Relaxed structures: Ge5SiN8

One point defect at a time was put into Ge5SiN8: N vacancy (next to 4 Ge); Ge vacancy (6-fold site); Ge vacancy (4-fold site). The perfect cell has 28 atoms. Its lattice was held, and the atoms relaxed.

A neutral N vacancy (next to 4 Ge) in Ge5SiN8 (R-3m), 28-atom cell, relaxed in PBEsol (VASP):
27
Lattice="2.8822 4.9922 0 2.8822 -4.9922 0 0 -3.3281 -9.3982" pbc="T T T"
Ge 2.882 -4.992 -8.857
N 2.882 -6.79 -8.25
N 1.326 -4.093 -8.25
N 4.439 -4.093 -8.25
Ge 1.433 -2.501 -7.03
Ge 4.332 -2.501 -7.03
Ge 2.882 0.01 -7.03
N 2.882 1.664 -6.001
N 2.882 -3.189 -5.884
N 1.561 -0.901 -5.884
N 4.203 -0.901 -5.884
Ge 2.882 -4.992 -5.256
Si 2.882 -1.664 -4.686
Ge 2.882 1.664 -4.106
N 1.565 -2.425 -3.551
N 4.2 -2.425 -3.551
N 2.882 -0.142 -3.551
N 2.882 -4.992 -3.4
Ge 2.882 -3.333 -2.34
Ge 1.437 -0.83 -2.34
Ge 4.328 -0.83 -2.34
N 2.882 -1.664 -1.315
N 1.32 0.762 -1.176
N 4.444 0.762 -1.176
N 2.882 3.468 -1.176
Ge 2.882 1.664 -0.417
Si 2.882 -4.992 -0.053

A neutral Ge vacancy (6-fold site) in Ge5SiN8 (R-3m), 28-atom cell, spin-polarized, relaxed in PBEsol (VASP):
{"group": "C2/m", "cell": {"a": 9.984, "b": 5.765, "c": 9.97, "beta": 109.5}, "sites": [["Ge", "2d", 0, 0.5, 0.5], ["Ge", "4e", 0.25, 0.25, 0], ["Ge", "4f", 0.25, 0.25, 0.5], ["Ge", "4i", 0.0624, 0.5, 0.1895], ["Ge", "4i", 0.0653, 0, 0.6857], ["N", "4i", 0.129, 0.5, 0.3884], ["N", "4i", 0.1365, 0, 0.3728], ["N", "4i", 0.1389, 0.5, 0.8733], ["N", "4i", 0.1467, 0, 0.88], ["N", "8j", 0.1322, 0.2725, 0.6236], ["N", "8j", 0.1419, 0.2373, 0.1331], ["Si", "4i", 0.2445, 0, 0.247]]}

A neutral Ge vacancy (4-fold site) in Ge5SiN8 (R-3m), 28-atom cell, relaxed in PBEsol (VASP):
27
Lattice="2.8822 4.9922 0 2.8822 -4.9922 0 0 -3.3281 -9.3982" pbc="T T T"
Si 2.882 1.664 -9.299
Ge 2.882 -4.992 -8.839
N 2.882 -6.782 -8.211
N 1.332 -4.097 -8.211
N 4.432 -4.097 -8.211
N 2.882 -1.664 -8.007
Ge 1.453 -2.489 -7.063
Ge 4.311 -2.489 -7.063
Ge 2.882 -0.014 -7.063
N 2.882 1.664 -6.004
N 2.882 -3.194 -5.838
N 1.558 -0.899 -5.838
N 4.207 -0.899 -5.838
Ge 2.882 -4.992 -5.296
Si 2.882 -1.664 -4.72
Ge 2.882 1.664 -4.14
N 2.882 -4.992 -3.465
N 1.556 -2.43 -3.536
N 4.208 -2.43 -3.536
N 2.882 -0.133 -3.536
Ge 2.882 -3.329 -2.389
Ge 1.44 -0.832 -2.389
Ge 4.324 -0.832 -2.389
N 2.882 -1.664 -1.313
N 1.166 0.673 -1.17
N 4.598 0.673 -1.17
N 2.882 3.646 -1.17
